Cubic NaBa4V3O12 from first principles

The starting structure is that of NaBa4Sb3O12 (Im-3m), with Sb replaced by V.

Method
VASP relaxed the atoms and the lattice in PBE+U, with PBE PAW potentials (O, Na_pv, V_pv, Ba_sv_GW), a 520 eV cutoff, Gaussian smearing of 0.05 eV, U = 3.25 eV on V d and 4×4×4 k-points along the computed cell's own vectors. r2SCAN was run once at that geometry, with no U, from the same starting spins. The spins are collinear and spin–orbit coupling is left out, so no moment has an orbital part. An atom's moment is the part within a sphere round it, so the atoms' moments needn't add up to the cell's.

Computing times, on virtual CPUs of a shared Intel Xeon server
Method | k-points | Work | Runs | Total CPU time
PBE+U (VASP) | 4×4×4 | 1 cell of 20 atoms, relaxed | 3 | 46 min
r2SCAN (VASP) | 4×4×4 | 1 cell of 20 atoms, fixed geometry | 1 | 31 min
A total includes any relaxation, mostly from another method's geometry, and further runs for band edges, spin states, other properties or references, whose cells and meshes can differ.

A machine-learned potential finds that the relaxed structure, once disturbed, distorts and gains about 87 meV per atom or more. The PBE+U formation energy is against the pure elements, each relaxed by the same method but with no U on V. It includes the fitted corrections of Wang et al. (2021) that the Materials Project uses: −0.687 eV for each O and −1.700 eV for each V. In a test on known compounds, such values lay typically 0.05 eV per atom from measured enthalpies, and over 0.18 in one case of ten. It doesn't show whether the crystal is stable against other compounds.

Results
Net spin moment of the 20-atom cell: PBE+U gives 0.00 μB, r2SCAN gives 0.01 μB
Formation energy: PBE+U gives −2.766 eV/atom
Volume: PBE+U gives 13.34 Å³ per atom

In PBE+U the state given has no atom with a moment of 0.1 μB or more, and a gap at the computed k-points. Its spins started with sizes of 3 μB on V. The crystal was first relaxed from a start with parallel spins, and one other pattern of signs was then tried at that geometry. That ended with much the same moments as the first. An order that wasn't tried may lie lower. The relaxation kept the symmetry of the atoms and their starting spins. Any distortions of under 0.02 Å were then averaged out.

Structure
The crystal is cubic, Im-3m (No. 229), with a = 8.111 Å. These and the sites are of the conventional cell, and the computed one has 20 atoms.

Element | Site | Position | Spin moment in PBE+U (μB) | Spin moment in r2SCAN (μB)
O | 12e | 0, 0, 0.2791 | 0.00 | 0.00
O | 12d | 0, 1/4, 1/2 | 0.00 | 0.00
Na | 2a | 0, 0, 0 | 0.00 | 0.00
V | 6b | 0, 0, 1/2 | 0.00 | 0.00
Ba | 8c | 1/4, 1/4, 1/4 | 0.00 | 0.00